Ba2Si3O8 (C2/m)

Ba2Si3O8 was derived from Sr2Ti3O8 (C2/m; itself a constructed crystal) by replacing Ti by Si, then replacing Sr by Ba.

The geometry is from HSE06 (VASP, 520 eV cutoff) under symmetry constraints. Single-point runs followed with RPA@r2SCAN (VASP). Values from r2SCAN (VASP) follow a separate relaxation.

Computing times, on virtual CPUs of a shared Intel Xeon server
Method | k-points | One run
HSE06 (VASP) | 3×3×3 | 6.9 min on 16 CPUs
r2SCAN (VASP) | 5×5×6 | 5.2 min on 2 CPUs
mTASK (VASP) | 5×5×6 | 8.7 min on 1 CPU
RPA@r2SCAN (VASP) | n/a | 1.7 h on 16 CPUs
HSE06+BSE (VASP) | 4×4×5 | 19 min on 16 CPUs
One run is the wall time to compute the 13-atom cell from scratch, at fixed geometry with those k-points, plus any analysis of its bands, orbitals and charges, which differs between methods. Semilocal runs correct the energies, forces and stresses of HSE06 (VASP) for a coarse k-mesh, and a single run's time leaves them out. The time of a method with +BSE in its name includes its semilocal bands and screening, but not the run whose gap it borrows. The RPA's time for a cell covers about twenty starts of its program, on the primitive cell and several k-meshes, which count as one run.

A machine-learned potential finds that this structure, once disturbed, distorts and gains at least 19 meV per atom. The RPA's numerical error is about 5 meV per atom in a crystal with a clear gap and 15 in one without, or at times three times that, so it doesn't resolve smaller differences. The HSE06 k-mesh is coarse, which can put its gap about 0.05 eV off.

The crystal is monoclinic (C2/m). Its primitive cell in POSCAR format:
Ba2Si3O8
1.0
6.0391 -3.3062 0.0906
6.0391 3.3062 0.0906
-1.743 0 4.4038
O Si Ba
8 3 2
Direct
0.1303 0.1303 0.2885
0.8697 0.8697 0.7115
0.4065 0.4065 0.5203
0.5935 0.5935 0.4797
0.862 0.2655 0.8139
0.138 0.7345 0.1861
0.7345 0.138 0.1861
0.2655 0.862 0.8139
0 0 0
0.6858 0.3142 0.5
0.3142 0.6858 0.5
0.2615 0.2615 0.8253
0.7385 0.7385 0.1747

Method | Band gap (eV) | Formation energy (eV/atom) | Volume per atom (Å³) | Harmonic-mean electron mass (m_e)
HSE06 | 5.11 | −2.852 | 13.61 | n/a
r2SCAN | 4.05 | −2.984 | 13.57 | 0.531
RPA@r2SCAN | n/a | −2.990 | n/a | n/a

In HSE06 the gap is indirect; the conduction edge is mainly O s and Ba d. Excitons were added by the Bethe-Salpeter equation (HSE06+BSE, in VASP), on PBEsol bands moved rigidly to the gap of HSE06. The equation's k-mesh and limited bands can put its refractive index 5% off, or 10% near the absorption edge. HSE06's gap is often 1 to 3 eV too narrow in a wide-gap crystal, and about 1 eV in a thin film, which puts the excitons too low by as much, and an index up to 15% too high. In HSE06+BSE, the mean refractive index at 589 nm is 1.89.

A sample of this composition has been made, with a cell that fits P21/c (Moulton et al., 2022).

At 0 K, the machine-learned potential MACE-MPA-0 finds it unstable against strain.